Relaxed structures: CsAgO

In CsAgO, one O atom in 12 was replaced by P or Cl. All runs used one cell of 36 atoms, in which the atoms and the lattice relaxed.

P substituting for O in CsAgO (I4/mmm), 1 in 12, spin-polarized, relaxed in PBEsol (VASP):
{"group": "Imm2", "cell": {"a": 10.182, "b": 18.6, "c": 10.373}, "sites": [["Ag", "4c", 0.1445, 0, 0.3492], ["Ag", "4c", 0.1538, 0, 0.6241], ["Ag", "8e", 0.1403, 0.3324, 0.3619], ["Ag", "8e", 0.1404, 0.3319, 0.6426], ["Cs", "2b", 0, 0.5, 0.1872], ["Cs", "2b", 0, 0.5, 0.7959], ["Cs", "4c", 0.2189, 0, 0.0225], ["Cs", "4d", 0, 0.1663, 0.1914], ["Cs", "4d", 0, 0.1775, 0.818], ["Cs", "8e", 0.1922, 0.3346, 0.0027], ["O", "2a", 0, 0, 0.214], ["O", "4c", 0.2071, 0.5, 0.9804], ["O", "4d", 0, 0.3341, 0.2214], ["O", "4d", 0, 0.3342, 0.7828], ["O", "8e", 0.2198, 0.1694, 0.0028], ["P", "2a", 0, 0, 0.7834]]}

Cl substituting for O in CsAgO (I4/mmm), 1 in 12, relaxed in PBEsol (VASP):
{"group": "Imm2", "cell": {"a": 10.165, "b": 18.577, "c": 10.344}, "sites": [["Ag", "4c", 0.1419, 0, 0.3533], ["Ag", "4c", 0.1463, 0, 0.6273], ["Ag", "8e", 0.1414, 0.3336, 0.6399], ["Ag", "8e", 0.1417, 0.3344, 0.3573], ["Cl", "2a", 0, 0, 0.8045], ["Cs", "2b", 0, 0.5, 0.1916], ["Cs", "2b", 0, 0.5, 0.8044], ["Cs", "4c", 0.2239, 0, 0.0282], ["Cs", "4d", 0, 0.1671, 0.1925], ["Cs", "4d", 0, 0.1792, 0.8129], ["Cs", "8e", 0.194, 0.3328, 0.9997], ["O", "2a", 0, 0, 0.2142], ["O", "4c", 0.2121, 0.5, 0.9894], ["O", "4d", 0, 0.3348, 0.2172], ["O", "4d", 0, 0.3356, 0.7803], ["O", "8e", 0.2182, 0.1666, 0.9989]]}
